Relaxed structures: CrMnO4

Superlattices of CrMnO4 and WMnO4 were built with (001) interfaces. Each has n planes of Cr and then n of W, and n was varied. Each stands free: its atoms and lattice relaxed, so the two kinds of layer share one in-plane lattice. The two pure crystals are given unstrained, in the same structure.

CrMnO4 (Cmcm), spin-polarized, not the ground state, relaxed in r2SCAN:
{"group": "Cmcm", "cell": {"a": 5.56, "b": 8.208, "c": 6.4}, "sites": [["Cr", "4c", 0, 0.3581, 0.75], ["Mn", "4a", 0, 0, 0], ["O", "8f", 0, 0.2413, 0.5428], ["O", "8g", 0.2462, 0.0277, 0.25]]}

CrMnO4 (Cmcm), spin-polarized, not the ground state, relaxed in PBEsol:
{"group": "Cmcm", "cell": {"a": 5.535, "b": 8.103, "c": 6.288}, "sites": [["Cr", "4c", 0, 0.3576, 0.75], ["Mn", "4a", 0, 0, 0], ["O", "8f", 0, 0.2365, 0.5387], ["O", "8g", 0.2419, 0.0271, 0.25]]}

CrWMn2O8 (Amm2), 1 + 1 superlattice, spin-polarized, relaxed in PBEsol:
{"group": "Amm2", "cell": {"a": 6.434, "b": 5.692, "c": 8.352}, "sites": [["Cr", "2a", 0, 0, 0.6428], ["Mn", "4c", 0.2375, 0, 0.9966], ["O", "4c", 0.2061, 0, 0.7623], ["O", "4c", 0.2782, 0, 0.2337], ["O", "4d", 0, 0.2495, 0.0295], ["O", "4e", 0.5, 0.2362, 0.978], ["W", "2b", 0.5, 0, 0.3568]]}

CrWMn2O8 (C2/m), 2 + 2 superlattice, spin-polarized, relaxed in PBEsol:
{"group": "C2/m", "cell": {"a": 8.346, "b": 5.684, "c": 12.9, "beta": 90.01}, "sites": [["Cr", "4i", 0.1451, 0.5, 0.1207], ["Mn", "2a", 0, 0, 0], ["Mn", "2c", 0, 0, 0.5], ["Mn", "4i", 0.0025, 0, 0.7628], ["O", "4i", 0.2323, 0, 0.9796], ["O", "4i", 0.233, 0, 0.2604], ["O", "4i", 0.2369, 0, 0.7756], ["O", "4i", 0.2415, 0, 0.4837], ["O", "8j", 0.0191, 0.2372, 0.631], ["O", "8j", 0.0322, 0.2478, 0.1202], ["W", "4i", 0.1411, 0.5, 0.6302]]}

WMnO4 (Cmcm), spin-polarized, not the ground state, relaxed in PBEsol:
{"group": "Cmcm", "cell": {"a": 5.84, "b": 8.702, "c": 6.558}, "sites": [["Mn", "4a", 0, 0, 0], ["O", "8f", 0, 0.2346, 0.5335], ["O", "8g", 0.2439, 0.0268, 0.25], ["W", "4c", 0, 0.355, 0.75]]}
